Tetragonal RbAuGe2 from first principles

RbAuGe2 was derived from RbAuC2 (P4/mmm) by replacing C by Ge.

r2SCAN: meta-GGA DFT (our DFT code), gave the structure
HSE06: hybrid DFT (our DFT code), relaxed for itself
PBEsol: plane-wave DFT (our DFT code), relaxed for itself
LDA+SOC: all-electron DFT (Elk), at the r2SCAN geometry

Computing times, on virtual CPUs of a shared AMD EPYC server
Method | k-points | One run
r2SCAN (our DFT code) | 5×5×5 | 26 s on 1 CPU
PBEsol (our DFT code) | 5×5×5 | 15 s on 1 CPU
LDA+SOC (Elk) | 5×5×5 | not given
r2SCAN+D3(BJ) (our DFT code) | 5×5×5 | 18 s on 1 CPU
r2SCAN0 (VASP) | 3×3×3 | not given
HSE06 (our DFT code) | 3×3×3 | 27 s on 1 CPU
One run is the wall time to compute the 4-atom cell from scratch, at fixed geometry with those k-points, plus any analysis of its bands, orbitals and charges, which differs between methods. Semilocal runs correct the energies, forces and stresses of r2SCAN0 (VASP) and HSE06 (our DFT code) for a coarse k-mesh, and a single run's time leaves them out.

A machine-learned potential finds that this structure, once disturbed, distorts and gains at least 370 meV per atom. The HSE06 k-mesh is coarse, which can put its gap about 0.05 eV off.

The crystal is tetragonal, P4/mmm (No. 123), with a = 5.267 Å, c = 6.876 Å. Its sites are Ge 2h (1/2, 1/2, 0.156); Rb 1a (0, 0, 0); Au 1d (1/2, 1/2, 1/2). Rb has 8 Ge at 3.87 Å.

Property | Method and value
Band gap (eV) | r2SCAN gives 0.55, HSE06 gives 0.97, PBEsol gives 0.35, LDA+SOC gives 0.25
Formation energy (eV/atom) | r2SCAN gives 0.293, HSE06 gives 0.305, PBEsol gives 0.386
Volume per atom (Å³) | r2SCAN gives 47.68, HSE06 gives 49.17, PBEsol gives 46.60
Harmonic-mean electron mass (m_e) | r2SCAN gives 0.424, HSE06 gives 0.446, PBEsol gives 0.445
Harmonic-mean hole mass (m_e) | r2SCAN gives 0.46, HSE06 gives 0.48, PBEsol gives 0.42
Highest TO phonon at Γ (cm⁻¹) | r2SCAN gives 433, HSE06 gives 442, PBEsol gives 423

In r2SCAN the gap is indirect; the valence edge is mainly Ge p; the conduction edge is mainly Ge p. The machine-learned potential SevenNet-0+D3(BJ) disagrees on the volume per atom, giving 38.61 Å³.

At 0 K, r2SCAN finds it unstable, with imaginary vibration at the zone centre (down to 62i cm⁻¹). In r2SCAN it is unstable against its elements.